Relaxed structures: MgZn2O3

In MgZn2O3, a fraction x of the Zn atoms was replaced by Cd. Every composition used one cell of 12 atoms with 4 of these sites, and the atoms and the lattice relaxed.

Mg2Zn3CdO6 (Cm), relaxed in PBE (VASP):
{"group": "Cm", "cell": {"a": 12.184, "b": 3.338, "c": 7.941, "beta": 104.49}, "sites": [["Cd", "2a", 0.054, 0, 0.6067], ["Mg", "2a", 0.3862, 0, 0.2718], ["Mg", "2a", 0.4397, 0, 0.8938], ["O", "2a", 0.0931, 0.5, 0.0682], ["O", "2a", 0.1686, 0.5, 0.6958], ["O", "2a", 0.2634, 0, 0.4018], ["O", "2a", 0.3171, 0, 0.0205], ["O", "2a", 0.4218, 0.5, 0.7528], ["O", "2a", 0.4769, 0.5, 0.3245], ["Zn", "2a", 0.112, 0, 0.2176], ["Zn", "2a", 0.2249, 0.5, 0.9526], ["Zn", "2a", 0.2817, 0.5, 0.5546]]}

MgZnCdO3 (Cm), relaxed in PBE (VASP):
{"group": "Cm", "cell": {"a": 12.467, "b": 3.401, "c": 7.995, "beta": 103.91}, "sites": [["Cd", "2a", 0.2228, 0.5, 0.9538], ["Cd", "2a", 0.2775, 0.5, 0.551], ["Mg", "2a", 0.3975, 0, 0.2741], ["Mg", "2a", 0.4509, 0, 0.8903], ["O", "2a", 0.0844, 0.5, 0.0861], ["O", "2a", 0.1342, 0.5, 0.6736], ["O", "2a", 0.2625, 0, 0.3701], ["O", "2a", 0.3362, 0, 0.0222], ["O", "2a", 0.4366, 0.5, 0.7533], ["O", "2a", 0.482, 0.5, 0.352], ["Zn", "2a", 0.0478, 0, 0.6068], ["Zn", "2a", 0.1071, 0, 0.2274]]}

Mg2ZnCd3O6 (Cm), relaxed in PBE (VASP):
{"group": "Cm", "cell": {"a": 12.792, "b": 3.443, "c": 8.136, "beta": 104.23}, "sites": [["Cd", "2a", 0.0505, 0, 0.614], ["Cd", "2a", 0.1103, 0, 0.2286], ["Cd", "2a", 0.2279, 0.5, 0.943], ["Mg", "2a", 0.388, 0, 0.2811], ["Mg", "2a", 0.439, 0, 0.8886], ["O", "2a", 0.0839, 0.5, 0.0494], ["O", "2a", 0.1615, 0.5, 0.6642], ["O", "2a", 0.2736, 0, 0.4135], ["O", "2a", 0.3342, 0, 0.0323], ["O", "2a", 0.4183, 0.5, 0.7514], ["O", "2a", 0.4672, 0.5, 0.3411], ["Zn", "2a", 0.285, 0.5, 0.5535]]}

MgCd2O3 (Cm), relaxed in PBE (VASP):
{"group": "Cm", "cell": {"a": 12.92, "b": 3.511, "c": 8.331, "beta": 103.93}, "sites": [["Cd", "2a", 0.0475, 0, 0.6118], ["Cd", "2a", 0.1059, 0, 0.2207], ["Cd", "2a", 0.2302, 0.5, 0.9496], ["Cd", "2a", 0.2844, 0.5, 0.5527], ["Mg", "2a", 0.3894, 0, 0.2732], ["Mg", "2a", 0.4444, 0, 0.8946], ["O", "2a", 0.086, 0.5, 0.0537], ["O", "2a", 0.152, 0.5, 0.6801], ["O", "2a", 0.2694, 0, 0.3856], ["O", "2a", 0.336, 0, 0.0294], ["O", "2a", 0.4272, 0.5, 0.7679], ["O", "2a", 0.467, 0.5, 0.3415]]}
